Computed properties of Ti2Co2Cu2Al9 (P3m1)

This crystal was modelled from Ti2Ni2Cu2Al9 (P3m1; itself made from Al3Ni2 by substitution) by replacing Ni by Co.

Method
Structure relaxed by PBEsol in a DFT program. Relaxed separately: the machine-learned potential PET-OMat-S.

Computing times, on virtual CPUs of a shared Intel Xeon (Granite Rapids) server
Method | k-points | One run
PBEsol | 9×9×2 | 1.7 min on 1 CPU
r2SCAN | 9×9×2 | 94 s on 1 CPU
PET-OMat-S | n/a | under 1 s on 1 CPU
One run is the wall time to compute the 15-atom cell from scratch, at fixed geometry with those k-points, plus any analysis of its bands, orbitals and charges, which differs between methods.

A machine-learned potential finds that this structure, once disturbed, distorts and gains at least 12 meV per atom. The density of states is a broadened average over interpolated bands, and can be 20% or more from the value at the Fermi level itself. The properties listed below are for a state with no moment on Co.

Structure
The crystal is trigonal (P3m1). Its primitive cell in fractional coordinates:
a, b, c = 4.083, 4.083, 15.781 Å; α, β, γ = 90°, 90°, 120°
Al 0 0 0.03
Al 0.3333 0.6667 0.1932
Al 0.6667 0.3333 0.1161
Al 0 0 0.3679
Al 0.3333 0.6667 0.5549
Al 0.6667 0.3333 0.4671
Al 0 0 0.6481
Al 0.3333 0.6667 0.8634
Al 0.6667 0.3333 0.775
Ti 0.6667 0.3333 0.2872
Ti 0.6667 0.3333 0.9502
Co 0.3333 0.6667 0.0229
Co 0.6667 0.3333 0.6211
Cu 0.3333 0.6667 0.3951
Cu 0.3333 0.6667 0.7076

Stability
At 0 K, PET-OMat-S finds it unstable, with imaginary vibration in a supercell of 60 atoms (down to 59i cm⁻¹).

Properties
Property | PBEsol | PET-OMat-S
Formation energy (eV/atom) | −0.272 | −0.272
Volume per atom (Å³) | 15.19 | 15.57
Bulk modulus (GPa) | n/a | 106
Density of states within 0.4 eV of E_F (states/eV per atom) | 0.49 | n/a

It has no band gap in PBEsol, and the states at the Fermi level are mainly Ti d, Al p and Co d.